Computed properties of HgAlInS2Se2 (C2)

HgAlInS2Se2 was modelled from HgAl2S2Se2 (C2; itself made from HgAl2S4 by substitution) by replacing 50% of the Al by In in an ordered pattern.

Method
Our DFT code relaxed the cell in PBE, with our DFT code's soft PAW datasets, plane waves to 420 eV, Gaussian smearing of 0.02 eV. That geometry also served for the hybrid PBE0 (our DFT code). A copy was also relaxed with the machine-learned potential SevenNet-0.

Computing times, on virtual CPUs of a shared Intel Xeon (Granite Rapids) server
Method | k-points | One run
PBE (our DFT code) | 5×5×6 | 1.7 min on 1 CPU
r2SCAN (VASP) | 5×5×6 | not given
PBE0 (our DFT code) | 3×3×4 | 3.1 min on 2 CPUs
SevenNet-0 | n/a | under 1 s on 1 CPU
One run is the wall time to compute the 7-atom cell from scratch, at fixed geometry with those k-points, plus any analysis of its bands, orbitals and charges, which differs between methods.

Spin-orbit coupling is left out of the properties listed below, though the crystal holds Hg. The formation energy's elemental references include the S8 molecule.

Structure
data_HgAlInS2Se2
_symmetry_space_group_name_H-M 'C2'
_symmetry_Int_Tables_number 5
_cell_length_a 8.043
_cell_length_b 11.303
_cell_length_c 5.713
_cell_angle_alpha 90
_cell_angle_beta 133.92
_cell_angle_gamma 90
loop_
_atom_site_label
_atom_site_fract_x
_atom_site_fract_y
_atom_site_fract_z
In1 0 0.7474 0.5
Al1 0 0.507 0
S1 0.2342 0.6275 0.015
Se1 0.2024 0.3704 0.4553
Hg1 0 0.9998 0

Properties
Property | Method and value
Band gap (eV) | PBE gives 1.28, PBE0 gives 2.79
Formation energy (eV/atom) | PBE gives −0.612, SevenNet-0 gives −0.608
Volume per atom (Å³) | PBE gives 26.72, SevenNet-0 gives 26.92
Bulk modulus (GPa) | PBE gives 30, SevenNet-0 gives 26
Harmonic-mean electron mass (m_e) | PBE gives 0.175
Harmonic-mean hole mass (m_e) | PBE gives 0.40

In PBE the gap is direct; the valence edge is mainly Se p and S p.

Stability
At 0 K, PBE finds no imaginary vibration at the zone centre.